Crystal record: BaCaMgTe3 (Cmcm)

The starting structure is a calculated one from the Open Quantum Materials Database.

Method
r2SCAN: meta-GGA DFT (our DFT code), gave the structure
HSE06: hybrid DFT (our DFT code), at the r2SCAN geometry
PBEsol: plane-wave DFT (our DFT code), relaxed for itself

Computing times, on virtual CPUs of a shared AMD EPYC server
Method | k-points | One run
r2SCAN (our DFT code) | 6×6×2 | 88 s on 1 CPU
PBEsol (our DFT code) | 6×6×2 | 69 s on 1 CPU
GLLB-SC (GPAW) | 6×6×2 | not given
HSE06 (our DFT code) | 3×3×1 | 59 s on 1 CPU
HSEsol (our DFT code) | 3×3×1 | 50 s on 1 CPU
One run is the wall time to compute the 12-atom cell from scratch, at fixed geometry with those k-points, plus any analysis of its bands, orbitals and charges, which differs between methods.

Spin-orbit coupling is left out of the properties listed below, though the crystal holds Te.

Properties
Property | Method and value
Band gap (eV) | r2SCAN gives 1.93, HSE06 gives 2.25, PBEsol gives 1.34
Formation energy (eV/atom) | r2SCAN gives −1.674, PBEsol gives −1.414
Volume per atom (Å³) | r2SCAN gives 34.98, PBEsol gives 33.10
Mean static permittivity | r2SCAN gives 12.3
Harmonic-mean electron mass (m_e) | r2SCAN gives 0.429, PBEsol gives 0.412

In r2SCAN the gap is indirect; the valence edge is mainly Te p; the conduction edge is mainly Ba d and Ca d. GLLB-SC in the program GPAW disagrees on the band gap, giving 3.11 eV.

Stability
At 0 K, r2SCAN finds no imaginary vibration at the zone centre, though PBEsol finds almost no stiffness against one strain.

Structure
The crystal is orthorhombic (Cmcm). Its primitive cell in POSCAR format:
BaCaMgTe3
1.0
-7.6642 0 2.3116
7.6642 0 2.3116
0 11.8456 0
Mg Ca Te Ba
2 2 6 2
Direct
0.4719 0.5281 0.25
0.5281 0.4719 0.75
0 0 0
0 0 0.5
0.0782 0.9218 0.25
0.9218 0.0782 0.75
0.637 0.363 0.5653
0.363 0.637 0.4347
0.363 0.637 0.0653
0.637 0.363 0.9347
0.7544 0.2456 0.25
0.2456 0.7544 0.75